MgZnGa4O8 (Amm2)

This crystal was derived from MgAl2O4 (Cmcm) by replacing 50% of the Mg by Zn in an ordered pattern, then replacing Al by Ga.

Structure relaxed by r2SCAN in the program VASP. Also run on that structure: the hybrid HSE06 (VASP). Relaxed separately: PBEsol (VASP).

Computing times, on virtual CPUs of a shared Intel Xeon server
Method | k-points | One run
r2SCAN (VASP) | 9×9×3 | 4.3 min on 12 CPUs
PBEsol (VASP) | 9×9×3 | 3.5 min on 2 CPUs
mBJ (VASP) | 9×9×3 | 5.2 min on 2 CPUs
HSE06 (VASP) | 5×5×2 | 20 min on 16 CPUs
One run is the wall time to compute the 14-atom cell from scratch, at fixed geometry with those k-points, plus any analysis of its bands, orbitals and charges, which differs between methods.

Optical values are for the mean permittivity over polarisations, from direct transitions, broadened by 0.1 eV or more, and lack excitons, local fields and phonons. They have a k-mesh of their own (16×16×6), which can leave them a few per cent off. For HSE06 they come from the transitions of r2SCAN, all moved by the difference between the direct gaps, which can jump by a few tenths of an eV where that gap changes its k-point or its bands. The onset of absorption is not the band gap. In tests on known crystals, it was typically 23% too low in PBEsol and 8% too low in r2SCAN, but 9% too high with the hybrid HSE06. In tests on transparent crystals, the index at 589 nm was typically 11% too high in PBEsol and 6% too high in r2SCAN, and 3 or 4% off with the hybrid HSE06.

Property | Method and value
Band gap (eV) | r2SCAN gives 2.92, HSE06 gives 4.06, PBEsol gives 2.17
Formation energy (eV/atom) | r2SCAN gives −2.095, PBEsol gives −1.943
Volume per atom (Å³) | r2SCAN gives 9.46, PBEsol gives 9.48
Onset of strong absorption (10 per μm), in eV | r2SCAN gives 4.63, HSE06 gives 5.52, PBEsol gives 3.94
Reflectance at 589 nm (%) | r2SCAN gives 11.3, HSE06 gives 9.9, PBEsol gives 14.1
Refractive index at 589 nm | r2SCAN gives 2.01, HSE06 gives 1.92, PBEsol gives 2.20

In r2SCAN the gap is indirect; the valence edge is mainly O p; the conduction edge is mainly Ga s and O s.

A sample of this composition has been made, with a cell that fits Fd-3m (Luchechko et al., 2017).

At 0 K, the machine-learned potential MACE-MPA-0+D3(BJ) finds almost no stiffness against one strain.

data_MgZnGa4O8
_symmetry_space_group_name_H-M 'Amm2'
_symmetry_Int_Tables_number 38
_cell_length_a 9.649
_cell_length_b 2.879
_cell_length_c 9.538
_cell_angle_alpha 90
_cell_angle_beta 90
_cell_angle_gamma 90
loop_
_atom_site_label
_atom_site_fract_x
_atom_site_fract_y
_atom_site_fract_z
O1 0.247 0 0.9985
O2 0.5 0 0.4596
O3 0 0 0.54
O4 0.136 0 0.273
O5 0.3614 0 0.7278
Zn1 0.5 0 0.1114
Mg1 0 0 0.8896
Ga1 0.3227 0 0.3664
Ga2 0.175 0 0.634